Relaxed structures: ZrOsP

The amount of Ta in ZrOsP was varied, by putting it in place of one Zr atom in cells of 27 and 18 atoms. In each cell the atoms and the lattice relaxed.

ZrOsP (P-62m), relaxed in r2SCAN (VASP):
{"group": "P-62m", "cell": {"a": 6.431, "c": 3.86}, "sites": [["Os", "3f", 0, 0.7534, 0], ["P", "1b", 0, 0, 0.5], ["P", "2c", "1/3", "2/3", 0], ["Zr", "3g", 0, 0.4166, 0.5]]}

ZrOsP (P-62m), relaxed in PBEsol (VASP):
{"group": "P-62m", "cell": {"a": 6.405, "c": 3.827}, "sites": [["Os", "3f", 0, 0.7542, 0], ["P", "1b", 0, 0, 0.5], ["P", "2c", "1/3", "2/3", 0], ["Zr", "3g", 0, 0.4162, 0.5]]}

Ta substituting for Zr in ZrOsP (P-62m), 11.1% Ta, relaxed in r2SCAN (VASP):
27
Lattice="6.3411 0.0185 3.8628 -3.2357 5.6043 3.9973 -3.1865 -5.4823 3.8628" pbc="T T T"
Zr -1.3 -2.266 1.92
Zr 2.612 -0.008 1.92
P -0.082 0.142 2.012
Ta -1.366 2.366 1.974
Os 0.771 -1.335 3.706
Os -2.418 4.189 3.734
P -3.199 -1.822 3.91
P -3.189 1.898 3.94
P 3.177 1.86 3.91
P -0.05 3.711 3.94
Os -2.403 -4.132 3.979
Os -1.604 0.049 4.006
Os 4.78 0.015 3.979
Os 0.759 1.414 4.006
Zr 1.81 -3.135 5.794
Zr -1.354 -2.242 5.84
Zr 2.619 0.051 5.84
Zr -3.775 0.066 5.87
P -0.064 0.111 5.902
Zr -1.391 2.409 5.918
Zr 1.83 3.303 5.87
Os 0.762 -1.32 7.652
Os -1.622 0.071 7.904
Os 0.75 1.44 7.904
P -3.245 1.935 7.854
P -0.053 3.778 7.854
P -0.12 0.207 9.808

Ta substituting for Zr in ZrOsP (P-62m), 11.1% Ta, relaxed in PBEsol (VASP):
27
Lattice="6.3426 0.0073 3.8336 -3.2024 5.5468 3.8955 -3.1776 -5.4892 3.8336" pbc="T T T"
Zr -1.305 -2.273 1.912
Zr 2.621 -0.007 1.912
P -0.048 0.083 1.948
Ta -1.336 2.314 1.936
Os -2.4 4.157 3.742
Os 0.77 -1.333 3.766
Os -2.397 -4.137 3.895
P -3.184 -1.835 3.863
Os -1.589 0.033 3.898
Os 4.782 0.008 3.895
Os 0.766 1.393 3.898
P 3.181 1.84 3.863
P -3.173 1.867 3.862
P -0.03 3.681 3.862
Zr 1.833 -3.175 5.749
Zr -1.337 -2.272 5.777
Zr -3.737 0.031 5.785
P -0.02 0.035 5.793
Zr 2.637 0.022 5.777
Zr -1.352 2.341 5.809
Zr 1.842 3.252 5.785
Os 0.775 -1.342 7.674
Os -1.591 0.03 7.741
Os 0.769 1.393 7.741
P -3.207 1.879 7.726
P -0.024 3.717 7.726
P -0.062 0.107 9.643

Ta substituting for Zr in ZrOsP (P-62m), 16.7% Ta, relaxed in r2SCAN (VASP):
{"group": "Amm2", "cell": {"a": 7.744, "b": 11.006, "c": 6.406}, "sites": [["Os", "4c", 0.2558, 0, 0.2499], ["Os", "8f", 0.2513, 0.1241, 0.8765], ["P", "2a", 0, 0, 0.9964], ["P", "2b", 0.5, 0, 0.9833], ["P", "8f", 0.2519, 0.1655, 0.503], ["Ta", "2b", 0.5, 0, 0.583], ["Zr", "2a", 0, 0, 0.5814], ["Zr", "4d", 0, 0.2073, 0.21], ["Zr", "4e", 0.5, 0.2068, 0.209]]}

Ta substituting for Zr in ZrOsP (P-62m), 16.7% Ta, relaxed in PBEsol (VASP):
{"group": "Amm2", "cell": {"a": 7.684, "b": 10.975, "c": 6.377}, "sites": [["Os", "4c", 0.2442, 0, 0.2489], ["Os", "8f", 0.2489, 0.1237, 0.8766], ["P", "2a", 0, 0, 0.9857], ["P", "2b", 0.5, 0, 0.9979], ["P", "8f", 0.2482, 0.1656, 0.5025], ["Ta", "2a", 0, 0, 0.5833], ["Zr", "2b", 0.5, 0, 0.582], ["Zr", "4d", 0, 0.2072, 0.2087], ["Zr", "4e", 0.5, 0.2072, 0.2097]]}
